Relaxed structures: MgCd2Te3

A uniaxial stress strained MgCd2Te3 along [010]. Positive strain is tensile. Indices refer to the conventional cell of the ordered crystal (Cc). On the cubic axes of the simpler crystal in which Mg and Cd aren't told apart, [010] is of the type <110>. The atoms and the rest of the lattice relaxed, so that the only stress is the imposed one.

MgCd2Te3 (Cc), relaxed in HSE06 (VASP):
{"group": "Cc", "cell": {"a": 7.993, "b": 13.845, "c": 7.999, "beta": 109.51}, "sites": [["Cd", "4a", 0.0007, 0.2491, 0.5007], ["Cd", "4a", 0.0011, 0.4167, 0.0003], ["Mg", "4a", 0.5, 0.4172, 0.4993], ["Te", "4a", 0.3711, 0.0837, 0.1233], ["Te", "4a", 0.3777, 0.2524, 0.6238], ["Te", "4a", 0.3785, 0.4192, 0.1285]]}

MgCd2Te3 (Cc), -0.5% uniaxial strain along [010], relaxed in HSE06 (VASP):
{"group": "Cc", "cell": {"a": 8.01, "b": 13.775, "c": 8.016, "beta": 109.68}, "sites": [["Cd", "4a", 0.4987, 0.0833, 0.4999], ["Cd", "4a", 0.4991, 0.2509, 0.9996], ["Mg", "4a", 0.4998, 0.4172, 0.501], ["Te", "4a", 0.1217, 0.0808, 0.3713], ["Te", "4a", 0.1226, 0.2475, 0.8759], ["Te", "4a", 0.1291, 0.4163, 0.3764]]}

MgCd2Te3 (Cc), -0.5% uniaxial strain along [010], relaxed in PBEsol (GPAW):
{"group": "Cc", "cell": {"a": 7.926, "b": 13.627, "c": 7.933, "beta": 109.69}, "sites": [["Cd", "4a", 0.4987, 0.0832, 0.5], ["Cd", "4a", 0.4989, 0.2503, 0.9996], ["Mg", "4a", 0.4999, 0.4166, 0.5011], ["Te", "4a", 0.1233, 0.0822, 0.3735], ["Te", "4a", 0.1236, 0.2492, 0.8747], ["Te", "4a", 0.1265, 0.4165, 0.3752]]}

MgCd2Te3 (Cc), -0.5% uniaxial strain along [010], relaxed in r2SCAN (VASP):
{"group": "Cc", "cell": {"a": 8.007, "b": 13.767, "c": 8.014, "beta": 109.69}, "sites": [["Cd", "4a", 0.4984, 0.0833, 0.5], ["Cd", "4a", 0.4992, 0.2509, 0.9996], ["Mg", "4a", 0.4999, 0.4172, 0.5009], ["Te", "4a", 0.1215, 0.0808, 0.3711], ["Te", "4a", 0.1226, 0.2476, 0.876], ["Te", "4a", 0.1293, 0.4163, 0.3765]]}

MgCd2Te3 (Cc), +0.5% uniaxial strain along [010], relaxed in HSE06 (VASP):
{"group": "Cc", "cell": {"a": 7.975, "b": 13.913, "c": 7.981, "beta": 109.34}, "sites": [["Cd", "4a", 0.4991, 0.0833, 0.4995], ["Cd", "4a", 0.4995, 0.2509, 0.9991], ["Mg", "4a", 0.0003, 0.0828, 0.0005], ["Te", "4a", 0.1212, 0.0809, 0.3717], ["Te", "4a", 0.1221, 0.2477, 0.8765], ["Te", "4a", 0.1287, 0.4163, 0.3769]]}

MgCd2Te3 (Cc), +0.5% uniaxial strain along [010], relaxed in PBEsol (GPAW):
{"group": "Cc", "cell": {"a": 7.89, "b": 13.764, "c": 7.897, "beta": 109.33}, "sites": [["Cd", "4a", 0.4991, 0.0831, 0.4995], ["Cd", "4a", 0.4994, 0.2502, 0.9991], ["Mg", "4a", 0.0005, 0.0834, 0.0005], ["Te", "4a", 0.1227, 0.0824, 0.374], ["Te", "4a", 0.123, 0.2494, 0.8753], ["Te", "4a", 0.1262, 0.4165, 0.3757]]}

MgCd2Te3 (Cc), +0.5% uniaxial strain along [010], relaxed in r2SCAN (VASP):
{"group": "Cc", "cell": {"a": 7.971, "b": 13.905, "c": 7.978, "beta": 109.33}, "sites": [["Cd", "4a", 0.4989, 0.0832, 0.4994], ["Cd", "4a", 0.4997, 0.2508, 0.9992], ["Mg", "4a", 0.0004, 0.0829, 0.0005], ["Te", "4a", 0.121, 0.0809, 0.3716], ["Te", "4a", 0.1221, 0.2477, 0.8765], ["Te", "4a", 0.1288, 0.4163, 0.3769]]}

MgCd2Te3 (Cc), +1% uniaxial strain along [010], relaxed in HSE06 (VASP):
{"group": "Cc", "cell": {"a": 7.957, "b": 13.983, "c": 7.964, "beta": 109.17}, "sites": [["Cd", "4a", 0.4993, 0.0832, 0.4992], ["Cd", "4a", 0.4998, 0.2509, 0.9989], ["Mg", "4a", 0.0005, 0.0828, 0.0002], ["Te", "4a", 0.1209, 0.0809, 0.3719], ["Te", "4a", 0.1218, 0.2477, 0.8767], ["Te", "4a", 0.1285, 0.4163, 0.3772]]}

MgCd2Te3 (Cc), +1% uniaxial strain along [010], relaxed in PBEsol (GPAW):
{"group": "Cc", "cell": {"a": 7.872, "b": 13.832, "c": 7.879, "beta": 109.15}, "sites": [["Cd", "4a", 0.4993, 0.083, 0.4993], ["Cd", "4a", 0.4997, 0.2501, 0.9989], ["Mg", "4a", 0.0008, 0.0834, 0.0002], ["Te", "4a", 0.1224, 0.0825, 0.3742], ["Te", "4a", 0.1227, 0.2495, 0.8756], ["Te", "4a", 0.126, 0.4165, 0.3759]]}

MgCd2Te3 (Cc), +1% uniaxial strain along [010], relaxed in r2SCAN (VASP):
{"group": "Cc", "cell": {"a": 7.953, "b": 13.975, "c": 7.96, "beta": 109.15}, "sites": [["Cd", "4a", 0.4991, 0.0832, 0.4992], ["Cd", "4a", 0.4999, 0.2508, 0.9989], ["Mg", "4a", 0.0007, 0.0829, 0.0002], ["Te", "4a", 0.1208, 0.0809, 0.3718], ["Te", "4a", 0.1218, 0.2478, 0.8768], ["Te", "4a", 0.1286, 0.4163, 0.3771]]}

MgCd2Te3 (Cc), +1% uniaxial strain along [010], other dimensions held, relaxed in HSE06 (VASP):
{"group": "Cc", "cell": {"a": 7.993, "b": 13.983, "c": 7.999, "beta": 109.51}, "sites": [["Cd", "4a", 0.4994, 0.0833, 0.4993], ["Cd", "4a", 0.4998, 0.2509, 0.9989], ["Mg", "4a", 0.0005, 0.0828, 0.0002], ["Te", "4a", 0.121, 0.081, 0.3719], ["Te", "4a", 0.1219, 0.2477, 0.8767], ["Te", "4a", 0.1284, 0.4163, 0.3771]]}

MgCd2Te3 (Cc), +1% uniaxial strain along [010], other dimensions held, relaxed in PBEsol (GPAW):
{"group": "Cc", "cell": {"a": 7.908, "b": 13.832, "c": 7.915, "beta": 109.51}, "sites": [["Cd", "4a", 0.4993, 0.0831, 0.4993], ["Cd", "4a", 0.4997, 0.2501, 0.9989], ["Mg", "4a", 0.0008, 0.0834, 0.0002], ["Te", "4a", 0.1225, 0.0825, 0.3742], ["Te", "4a", 0.1228, 0.2495, 0.8755], ["Te", "4a", 0.1259, 0.4165, 0.376]]}

MgCd2Te3 (Cc), +1% uniaxial strain along [010], other dimensions held, relaxed in r2SCAN (VASP):
{"group": "Cc", "cell": {"a": 7.989, "b": 13.975, "c": 7.996, "beta": 109.51}, "sites": [["Cd", "4a", 0.4991, 0.0832, 0.4993], ["Cd", "4a", 0.4998, 0.2508, 0.9989], ["Mg", "4a", 0.0007, 0.0829, 0.0002], ["Te", "4a", 0.1208, 0.081, 0.3718], ["Te", "4a", 0.1219, 0.2478, 0.8767], ["Te", "4a", 0.1286, 0.4163, 0.3772]]}
